Relaxed structures: Sr2Al3Sn

In Sr2Al3Sn, one Al atom in 12 was replaced by Si, Ga or Tl. All runs used one cell of 24 atoms, in which the atoms and the lattice relaxed.

Sr2Al3Sn (R-3m), relaxed in PBEsol (VASP):
{"group": "R-3m", "cell": {"a": 5.767, "c": 15.058}, "sites": [["Al", "9d", 0, 0.5, 0.5], ["Sn", "3a", 0, 0, 0], ["Sr", "6c", 0, 0, 0.3766]]}

Si substituting for Al in Sr2Al3Sn (R-3m), 1 in 12, relaxed in r2SCAN (VASP):
{"group": "C2/m", "cell": {"a": 12.2, "b": 11.526, "c": 8.396, "beta": 93.61}, "sites": [["Al", "2b", 0, 0.5, 0], ["Al", "4f", 0.25, 0.25, 0.5], ["Al", "8j", 0.1251, 0.3738, 0.2498], ["Al", "8j", 0.1272, 0.1235, 0.2519], ["Si", "2a", 0, 0, 0], ["Sn", "4h", 0, 0.2487, 0.5], ["Sn", "4i", 0.2472, 0.5, 0.9969], ["Sr", "4i", 0.1268, 0.5, 0.6212], ["Sr", "4i", 0.1275, 0, 0.6249], ["Sr", "8j", 0.1208, 0.2463, 0.8792]]}

Si substituting for Al in Sr2Al3Sn (R-3m), 1 in 12, relaxed in PBEsol (VASP):
{"group": "C2/m", "cell": {"a": 12.056, "b": 11.46, "c": 8.321, "beta": 93.42}, "sites": [["Al", "2b", 0, 0.5, 0], ["Al", "4f", 0.25, 0.25, 0.5], ["Al", "8j", 0.1252, 0.3739, 0.2499], ["Al", "8j", 0.1263, 0.1234, 0.251], ["Si", "2a", 0, 0, 0], ["Sn", "4h", 0, 0.2488, 0.5], ["Sn", "4i", 0.248, 0.5, 0.9974], ["Sr", "4i", 0.1265, 0.5, 0.6221], ["Sr", "4i", 0.1267, 0, 0.6252], ["Sr", "8j", 0.1216, 0.2466, 0.8787]]}

Ga substituting for Al in Sr2Al3Sn (R-3m), 1 in 12, relaxed in r2SCAN (VASP):
{"group": "C2/m", "cell": {"a": 12.221, "b": 11.565, "c": 8.402, "beta": 93.66}, "sites": [["Al", "2b", 0, 0.5, 0], ["Al", "4f", 0.25, 0.25, 0.5], ["Al", "8j", 0.1245, 0.3743, 0.2492], ["Al", "8j", 0.127, 0.1246, 0.2513], ["Ga", "2a", 0, 0, 0], ["Sn", "4h", 0, 0.2494, 0.5], ["Sn", "4i", 0.2471, 0.5, 0.9984], ["Sr", "4i", 0.1266, 0.5, 0.622], ["Sr", "4i", 0.1277, 0, 0.6238], ["Sr", "8j", 0.122, 0.2482, 0.8778]]}

Ga substituting for Al in Sr2Al3Sn (R-3m), 1 in 12, relaxed in PBEsol (VASP):
{"group": "C2/m", "cell": {"a": 12.08, "b": 11.499, "c": 8.327, "beta": 93.36}, "sites": [["Al", "2b", 0, 0.5, 0], ["Al", "4f", 0.25, 0.25, 0.5], ["Al", "8j", 0.1247, 0.3745, 0.2493], ["Al", "8j", 0.1266, 0.1246, 0.2507], ["Ga", "2a", 0, 0, 0], ["Sn", "4h", 0, 0.2495, 0.5], ["Sn", "4i", 0.2476, 0.5, 0.9985], ["Sr", "4i", 0.1261, 0.5, 0.6228], ["Sr", "4i", 0.1268, 0, 0.6244], ["Sr", "8j", 0.1228, 0.2484, 0.8771]]}

Tl substituting for Al in Sr2Al3Sn (R-3m), 1 in 12, relaxed in r2SCAN (VASP):
{"group": "C2/m", "cell": {"a": 12.35, "b": 11.605, "c": 8.448, "beta": 93.54}, "sites": [["Al", "2b", 0, 0.5, 0], ["Al", "4f", 0.25, 0.25, 0.5], ["Al", "8j", 0.1235, 0.3747, 0.2487], ["Al", "8j", 0.132, 0.1274, 0.2576], ["Sn", "4h", 0, 0.2491, 0.5], ["Sn", "4i", 0.2414, 0.5, 0.9977], ["Sr", "4i", 0.1257, 0.5, 0.6201], ["Sr", "4i", 0.1294, 0, 0.6225], ["Sr", "8j", 0.1227, 0.2494, 0.8769], ["Tl", "2a", 0, 0, 0]]}

Tl substituting for Al in Sr2Al3Sn (R-3m), 1 in 12, relaxed in PBEsol (VASP):
{"group": "C2/m", "cell": {"a": 12.202, "b": 11.542, "c": 8.371, "beta": 93.12}, "sites": [["Al", "2b", 0, 0.5, 0], ["Al", "4f", 0.25, 0.25, 0.5], ["Al", "8j", 0.1238, 0.3745, 0.2492], ["Al", "8j", 0.1319, 0.1266, 0.2566], ["Sn", "4h", 0, 0.2489, 0.5], ["Sn", "4i", 0.2421, 0.5, 0.9974], ["Sr", "4i", 0.1249, 0.5, 0.6207], ["Sr", "4i", 0.1286, 0, 0.6229], ["Sr", "8j", 0.1236, 0.2497, 0.8759], ["Tl", "2a", 0, 0, 0]]}
